Relaxed structures: Cu3Sn

The crystal structure of Cu3Sn was changed from Pmmn to Fm-3m or P63/mmc. The composition was held, and the atoms and the lattice relaxed within each structure's symmetry.

Cu3Sn (Pmmn), relaxed in PBE+rVV10L (VASP):
{"group": "Pmmn", "origin": 2, "cell": {"a": 4.318, "b": 5.512, "c": 4.841}, "sites": [["Cu", "2b", 0.25, 0.75, 0.2981], ["Cu", "4e", 0.25, 0.003, 0.8456], ["Sn", "2a", 0.25, 0.25, 0.3442]]}

Cu3Sn (Pmmn), relaxed in r2SCAN+D3(BJ) (our DFT code):
{"group": "Pmmn", "origin": 2, "cell": {"a": 4.257, "b": 5.431, "c": 4.74}, "sites": [["Cu", "2b", 0.25, 0.75, 0.3015], ["Cu", "4e", 0.25, 0.0027, 0.8442], ["Sn", "2a", 0.25, 0.25, 0.3417]]}

Cu3Sn (Fm-3m), unstable to distortion according to a learned potential, relaxed in PBEsol (our DFT code):
{"group": "Fm-3m", "cell": {"a": 6.054}, "sites": [["Cu", "4b", 0, 0, 0.5], ["Cu", "8c", 0.25, 0.25, 0.25], ["Sn", "4a", 0, 0, 0]]}

Cu3Sn (Fm-3m), unstable to distortion according to a learned potential, relaxed in r2SCAN+D3(BJ) (our DFT code):
{"group": "Fm-3m", "cell": {"a": 6.035}, "sites": [["Cu", "4b", 0, 0, 0.5], ["Cu", "8c", 0.25, 0.25, 0.25], ["Sn", "4a", 0, 0, 0]]}

Cu3Sn (P63/mmc), relaxed in PBEsol (our DFT code):
{"group": "P6_3/mmc", "cell": {"a": 5.492, "c": 4.236}, "sites": [["Cu", "6h", 0.1556, 0.3112, 0.75], ["Sn", "2c", "1/3", "2/3", 0.25]]}

Cu3Sn (P63/mmc), relaxed in PBE+rVV10L (VASP):
{"group": "P6_3/mmc", "cell": {"a": 5.569, "c": 4.291}, "sites": [["Cu", "6h", 0.1557, 0.3114, 0.75], ["Sn", "2c", "1/3", "2/3", 0.25]]}

Cu3Sn (P63/mmc), relaxed in r2SCAN+D3(BJ) (our DFT code):
{"group": "P6_3/mmc", "cell": {"a": 5.47, "c": 4.234}, "sites": [["Cu", "6h", 0.156, 0.312, 0.75], ["Sn", "2c", "1/3", "2/3", 0.25]]}
